Relaxed structures: InAl5AsSb5

In InAl5AsSb5, every Al atom was replaced by B or Ga. Each began in the structure of InAl5AsSb5, and the atoms and the lattice relaxed within its symmetry.

InAl5AsSb5 (P3m1), relaxed in PBEsol (VASP):
{"group": "P3m1", "cell": {"a": 4.355, "c": 21.271}, "sites": [["Al", "1a", 0, 0, 0.3303], ["Al", "1a", 0, 0, 0.8325], ["Al", "1b", "1/3", "2/3", 0.0001], ["Al", "1b", "1/3", "2/3", 0.4976], ["Al", "1c", "2/3", "1/3", 0.6651], ["As", "1a", 0, 0, 0.2149], ["In", "1c", "2/3", "1/3", 0.1744], ["Sb", "1a", 0, 0, 0.7071], ["Sb", "1b", "1/3", "2/3", 0.3722], ["Sb", "1b", "1/3", "2/3", 0.8745], ["Sb", "1c", "2/3", "1/3", 0.0417], ["Sb", "1c", "2/3", "1/3", 0.5396]]}

InAl5AsSb5 (P3m1), relaxed in OFR2 (VASP):
{"group": "P3m1", "cell": {"a": 4.343, "c": 21.224}, "sites": [["Al", "1a", 0, 0, 0.3306], ["Al", "1a", 0, 0, 0.8323], ["Al", "1b", "1/3", "2/3", 0.4979], ["Al", "1b", "1/3", "2/3", 0.9997], ["Al", "1c", "2/3", "1/3", 0.6651], ["As", "1a", 0, 0, 0.2151], ["In", "1c", "2/3", "1/3", 0.1744], ["Sb", "1a", 0, 0, 0.707], ["Sb", "1b", "1/3", "2/3", 0.3725], ["Sb", "1b", "1/3", "2/3", 0.8742], ["Sb", "1c", "2/3", "1/3", 0.0415], ["Sb", "1c", "2/3", "1/3", 0.5398]]}

InAl5AsSb5 (P3m1), relaxed in B1WC (VASP):
{"group": "P3m1", "cell": {"a": 4.328, "c": 21.173}, "sites": [["Al", "1a", 0, 0, 0.3301], ["Al", "1a", 0, 0, 0.8325], ["Al", "1b", "1/3", "2/3", 0.0001], ["Al", "1b", "1/3", "2/3", 0.4975], ["Al", "1c", "2/3", "1/3", 0.6651], ["As", "1a", 0, 0, 0.2147], ["In", "1c", "2/3", "1/3", 0.1744], ["Sb", "1a", 0, 0, 0.7071], ["Sb", "1b", "1/3", "2/3", 0.3721], ["Sb", "1b", "1/3", "2/3", 0.8746], ["Sb", "1c", "2/3", "1/3", 0.0419], ["Sb", "1c", "2/3", "1/3", 0.5396]]}

InB5AsSb5 (P3m1), relaxed in PBEsol (VASP):
{"group": "P3m1", "cell": {"a": 3.769, "c": 18.894}, "sites": [["As", "1a", 0, 0, 0.2374], ["B", "1a", 0, 0, 0.3464], ["B", "1a", 0, 0, 0.824], ["B", "1b", "1/3", "2/3", 0.506], ["B", "1b", "1/3", "2/3", 0.9829], ["B", "1c", "2/3", "1/3", 0.6651], ["In", "1c", "2/3", "1/3", 0.17], ["Sb", "1a", 0, 0, 0.7037], ["Sb", "1b", "1/3", "2/3", 0.3857], ["Sb", "1b", "1/3", "2/3", 0.8623], ["Sb", "1c", "2/3", "1/3", 0.0218], ["Sb", "1c", "2/3", "1/3", 0.5449]]}

InB5AsSb5 (P3m1), relaxed in OFR2 (VASP):
{"group": "P3m1", "cell": {"a": 3.787, "c": 18.91}, "sites": [["As", "1a", 0, 0, 0.2362], ["B", "1a", 0, 0, 0.3458], ["B", "1a", 0, 0, 0.8243], ["B", "1b", "1/3", "2/3", 0.5054], ["B", "1b", "1/3", "2/3", 0.9836], ["B", "1c", "2/3", "1/3", 0.6649], ["In", "1c", "2/3", "1/3", 0.1709], ["Sb", "1a", 0, 0, 0.7037], ["Sb", "1b", "1/3", "2/3", 0.3849], ["Sb", "1b", "1/3", "2/3", 0.8629], ["Sb", "1c", "2/3", "1/3", 0.023], ["Sb", "1c", "2/3", "1/3", 0.5444]]}

InGa5AsSb5 (P3m1), relaxed in PBEsol (VASP):
{"group": "P3m1", "cell": {"a": 4.325, "c": 21.152}, "sites": [["As", "1a", 0, 0, 0.2155], ["Ga", "1a", 0, 0, 0.3315], ["Ga", "1a", 0, 0, 0.832], ["Ga", "1b", "1/3", "2/3", 0.4982], ["Ga", "1b", "1/3", "2/3", 0.9988], ["Ga", "1c", "2/3", "1/3", 0.6651], ["In", "1c", "2/3", "1/3", 0.1743], ["Sb", "1a", 0, 0, 0.7069], ["Sb", "1b", "1/3", "2/3", 0.3732], ["Sb", "1b", "1/3", "2/3", 0.8737], ["Sb", "1c", "2/3", "1/3", 0.0406], ["Sb", "1c", "2/3", "1/3", 0.54]]}

InGa5AsSb5 (P3m1), relaxed in OFR2 (VASP):
{"group": "P3m1", "cell": {"a": 4.308, "c": 21.067}, "sites": [["As", "1a", 0, 0, 0.2157], ["Ga", "1a", 0, 0, 0.3317], ["Ga", "1a", 0, 0, 0.832], ["Ga", "1b", "1/3", "2/3", 0.4984], ["Ga", "1b", "1/3", "2/3", 0.9987], ["Ga", "1c", "2/3", "1/3", 0.6652], ["In", "1c", "2/3", "1/3", 0.1741], ["Sb", "1a", 0, 0, 0.7069], ["Sb", "1b", "1/3", "2/3", 0.3733], ["Sb", "1b", "1/3", "2/3", 0.8736], ["Sb", "1c", "2/3", "1/3", 0.0404], ["Sb", "1c", "2/3", "1/3", 0.5401]]}

InGa5AsSb5 (P3m1), relaxed in B1WC (VASP):
{"group": "P3m1", "cell": {"a": 4.291, "c": 21.023}, "sites": [["As", "1a", 0, 0, 0.2155], ["Ga", "1a", 0, 0, 0.3316], ["Ga", "1a", 0, 0, 0.832], ["Ga", "1b", "1/3", "2/3", 0.4983], ["Ga", "1b", "1/3", "2/3", 0.9988], ["Ga", "1c", "2/3", "1/3", 0.6652], ["In", "1c", "2/3", "1/3", 0.1741], ["Sb", "1a", 0, 0, 0.7069], ["Sb", "1b", "1/3", "2/3", 0.3732], ["Sb", "1b", "1/3", "2/3", 0.8737], ["Sb", "1c", "2/3", "1/3", 0.0406], ["Sb", "1c", "2/3", "1/3", 0.5401]]}

InGa5AsSb5 (P3m1), held on the lattice of InAl5AsSb5, relaxed in r2SCAN (VASP):
{"group": "P3m1", "cell": {"a": 4.365, "c": 21.332}, "sites": [["As", "1a", 0, 0, 0.2159], ["Ga", "1a", 0, 0, 0.3316], ["Ga", "1a", 0, 0, 0.8319], ["Ga", "1b", "1/3", "2/3", 0.4982], ["Ga", "1b", "1/3", "2/3", 0.9988], ["Ga", "1c", "2/3", "1/3", 0.665], ["In", "1c", "2/3", "1/3", 0.1745], ["Sb", "1a", 0, 0, 0.7068], ["Sb", "1b", "1/3", "2/3", 0.3732], ["Sb", "1b", "1/3", "2/3", 0.8736], ["Sb", "1c", "2/3", "1/3", 0.0406], ["Sb", "1c", "2/3", "1/3", 0.5399]]}

InGa5AsSb5 (P3m1), held on the lattice of InAl5AsSb5, relaxed in PBEsol (VASP):
{"group": "P3m1", "cell": {"a": 4.355, "c": 21.271}, "sites": [["As", "1a", 0, 0, 0.2155], ["Ga", "1a", 0, 0, 0.3315], ["Ga", "1a", 0, 0, 0.832], ["Ga", "1b", "1/3", "2/3", 0.4982], ["Ga", "1b", "1/3", "2/3", 0.9989], ["Ga", "1c", "2/3", "1/3", 0.6651], ["In", "1c", "2/3", "1/3", 0.1744], ["Sb", "1a", 0, 0, 0.7069], ["Sb", "1b", "1/3", "2/3", 0.3732], ["Sb", "1b", "1/3", "2/3", 0.8737], ["Sb", "1c", "2/3", "1/3", 0.0406], ["Sb", "1c", "2/3", "1/3", 0.54]]}

InGa5AsSb5 (P3m1), held on the lattice of InAl5AsSb5, relaxed in OFR2 (VASP):
{"group": "P3m1", "cell": {"a": 4.343, "c": 21.224}, "sites": [["As", "1a", 0, 0, 0.2158], ["Ga", "1a", 0, 0, 0.3316], ["Ga", "1a", 0, 0, 0.8319], ["Ga", "1b", "1/3", "2/3", 0.4983], ["Ga", "1b", "1/3", "2/3", 0.9987], ["Ga", "1c", "2/3", "1/3", 0.6651], ["In", "1c", "2/3", "1/3", 0.1744], ["Sb", "1a", 0, 0, 0.7068], ["Sb", "1b", "1/3", "2/3", 0.3733], ["Sb", "1b", "1/3", "2/3", 0.8735], ["Sb", "1c", "2/3", "1/3", 0.0405], ["Sb", "1c", "2/3", "1/3", 0.54]]}
